Relaxed structures: BaO2

The amount of F in BaO2 was varied, by putting it in place of one O atom in cells of 24, 15 and 6 atoms. In each cell the atoms and the lattice relaxed.

F substituting for O in BaO2 (I4/mmm), 10% F, spin-polarized, relaxed in PBEsol (Quantum ESPRESSO) (doubtful):
{"group": "I4", "cell": {"a": 8.424, "c": 7.037}, "sites": [["Ba", "2a", 0, 0, 0.0165], ["Ba", "8c", 0.0996, 0.2954, 0.4933], ["F", "2a", 0, 0, 0.6666], ["O", "2a", 0, 0, 0.357], ["O", "8c", 0.0975, 0.3051, 0.8935], ["O", "8c", 0.1039, 0.3068, 0.1032]]}

F substituting for O in BaO2 (I4/mmm), 25% F, spin-polarized, relaxed in PBEsol (Quantum ESPRESSO) (doubtful):
6
Lattice="-1.8661 1.8661 -3.6312 1.8661 -1.8661 -3.6312 -3.7432 -3.7432 0" pbc="T T T"
O -1.872 -1.872 -6.506
F 0 0 -4.752
Ba -1.872 -1.872 -3.477
O 0 0 -2.617
O -1.872 -1.872 -0.73
Ba 0 0 -0.073

F substituting for O in BaO2 (I4/mmm), 25% F, spin-polarized, relaxed in PBE (CP2K):
6
Lattice="-1.9101 1.9101 -3.7848 1.9101 -1.9101 -3.7848 -3.8369 -3.8369 0" pbc="T T T"
O -1.918 -1.918 -6.825
F 0 0 -4.953
Ba -1.918 -1.918 -3.586
O 0 0 -2.753
O -1.918 -1.918 -0.78
Ba 0 0 -0.026
